Ga4S2Se3Te (Pm)

This crystal was modelled from In4S2Se3Te (Pm; itself made from In2Se3 by substitution) by replacing In by Ga.

The geometry is from rev-vdW-DF2 (VASP, 450 eV cutoff) under symmetry constraints. Single-point runs followed with mTASK (VASP). Values from r2SCAN+D3(BJ) (VASP) follow a separate relaxation.

Computing times, on virtual CPUs of a shared Intel Xeon server
Method | k-points | One run
rev-vdW-DF2 (VASP) | 4×7×3 | 2.4 min on 2 CPUs
r2SCAN+D3(BJ) (VASP) | 4×7×3 | 3.6 min on 2 CPUs
mTASK (VASP) | 4×7×3 | 29 min on 1 CPU
HSE06+D3(BJ) (VASP) | 6×8×4 | 39 min on 16 CPUs
One run is the wall time to compute the 10-atom cell from scratch, at fixed geometry with those k-points, plus any analysis of its bands, orbitals and charges, which differs between methods. HSE06+D3(BJ) (VASP) takes its exact exchange from every second k-point along each axis.

A machine-learned potential finds that this structure, once disturbed, distorts and gains at least 8 meV per atom. The formation energy's elemental references include the S8 molecule. Optical values are for the mean permittivity over polarisations, from direct transitions, broadened by 0.1 eV or more, and lack excitons, local fields and phonons. They have a k-mesh of their own (6×10×4), which can leave them a few per cent off. Free electrons have Gaussian fillings of 0.2 eV here, and an assumed damping of 0.1 eV. In tests on transparent crystals, the index at 589 nm was typically 11% too high in PBEsol and 6% too high in r2SCAN. In tests on known metals, the reflectance of orange or red light was typically 5 points off, but up to 30 in coloured ones such as copper and gold. mTASK is a more strongly nonlocal form of the meta-GGA TASK, made for the gaps of low-dimensional materials.

The crystal is monoclinic (Pm). Its primitive cell in JSON:
{"lattice_angstrom": [[6.5845, 0.0, -0.09], [0.0, 3.6543, 0.0], [-0.139, 0.0, 9.6196]], "species": ["S", "S", "Se", "Se", "Se", "Ga", "Ga", "Ga", "Ga", "Te"], "fractional": [[0.4332, 0.5, 0.0272], [0.168, 0.5, 0.3145], [0.3511, 0.0, 0.6896], [0.6543, 0.0, 0.3408], [0.8865, 0.5, 0.6416], [0.3404, 0.0, 0.188], [0.7086, 0.0, 0.7503], [0.839, 0.5, 0.2233], [0.2018, 0.5, 0.8336], [0.9172, 0.0, 0.9911]]}

Formation energy (eV/atom): rev-vdW-DF2 gives −0.466, r2SCAN+D3(BJ) gives −0.555
Volume per atom (Å³): rev-vdW-DF2 gives 23.14, r2SCAN+D3(BJ) gives 22.83
Reflectance at 589 nm (%): rev-vdW-DF2 gives 33.6, r2SCAN+D3(BJ) gives 28.1, mTASK gives 23.0
Refractive index at 589 nm: rev-vdW-DF2 gives 3.55, r2SCAN+D3(BJ) gives 3.17, mTASK gives 2.80

It has no band gap in rev-vdW-DF2. It has none in HSE06+D3(BJ) either.